Relaxed structures: Sb

The outermost plane of Sb on both faces of a (0001) film of Sb was replaced by As, Sn or Bi. The film has 8 atoms in its cell. They relaxed, at the in-plane lattice that an earlier step gave it.

A (0001) film of Sb, about 15 Å thick, relaxed in PBEsol (VASP):
8
Lattice="4.3242 0 0 -2.1621 3.7449 0 0 0 25.5483" pbc="T T F"
Sb 0 0 6.45
Sb 0 2.497 7.974
Sb 2.162 1.248 10.167
Sb 0 0 11.687
Sb 0 2.497 13.861
Sb 2.162 1.248 15.381
Sb 0 0 17.574
Sb 0 2.497 19.099

A (0001) film of Sb, about 15 Å thick, with As for the outermost Sb, relaxed in PBEsol (VASP):
8
Lattice="4.3242 0 0 -2.1621 3.7449 0 0 0 25.6494" pbc="T T F"
As 0 0 6.739
Sb 0 2.497 8.014
Sb 2.162 1.248 10.203
Sb 0 0 11.727
Sb 0 2.497 13.922
Sb 2.162 1.248 15.447
Sb 0 0 17.635
As 0 2.497 18.91

A (0001) film of Sb, about 15 Å thick, with Sn for the outermost Sb, relaxed in PBEsol (VASP):
8
Lattice="4.3242 0 0 -2.1621 3.7449 0 0 0 25.6494" pbc="T T F"
Sn 0 0 6.447
Sb 0 2.497 7.93
Sb 2.162 1.248 10.152
Sb 0 0 11.725
Sb 0 2.497 13.924
Sb 2.162 1.248 15.498
Sb 0 0 17.719
Sn 0 2.497 19.202

A (0001) film of Sb, about 15 Å thick, with Bi for the outermost Sb, relaxed in PBEsol (VASP):
8
Lattice="4.3242 0 0 -2.1621 3.7449 0 0 0 25.6494" pbc="T T F"
Bi 0 0 6.444
Sb 0 2.497 8.058
Sb 2.162 1.248 10.226
Sb 0 0 11.747
Sb 0 2.497 13.902
Sb 2.162 1.248 15.423
Sb 0 0 17.591
Bi 0 2.497 19.206
